Relaxed structures: LiCu3

Biaxial strain was applied to LiCu3 in the (110) plane. Positive strain is tensile. The atoms and the rest of the lattice relaxed, so that the only stress is the imposed one.

LiCu3 (I4/mmm), -0.5% biaxial strain in the (110) plane, relaxed in PBE (GPAW):
{"group": "Fmmm", "cell": {"a": 5.135, "b": 5.181, "c": 7.309}, "sites": [["Cu", "4b", 0, 0, 0.5], ["Cu", "8f", 0.25, 0.25, 0.25], ["Li", "4a", 0, 0, 0]]}

LiCu3 (I4/mmm), -1% biaxial strain in the (110) plane, relaxed in PBE (GPAW):
{"group": "Fmmm", "cell": {"a": 5.109, "b": 5.203, "c": 7.273}, "sites": [["Cu", "4b", 0, 0, 0.5], ["Cu", "8f", 0.25, 0.25, 0.25], ["Li", "4a", 0, 0, 0]]}

LiCu3 (I4/mmm), -1.5% biaxial strain in the (110) plane, relaxed in PBE (GPAW):
{"group": "Fmmm", "cell": {"a": 5.083, "b": 5.23, "c": 7.236}, "sites": [["Cu", "4b", 0, 0, 0.5], ["Cu", "8f", 0.25, 0.25, 0.25], ["Li", "4a", 0, 0, 0]]}

LiCu3 (I4/mmm), -1.5% biaxial strain in the (110) plane, other dimensions held, relaxed in PBE (GPAW):
{"group": "Fmmm", "cell": {"a": 5.083, "b": 5.161, "c": 7.236}, "sites": [["Cu", "4b", 0, 0, 0.5], ["Cu", "8f", 0.25, 0.25, 0.25], ["Li", "4a", 0, 0, 0]]}
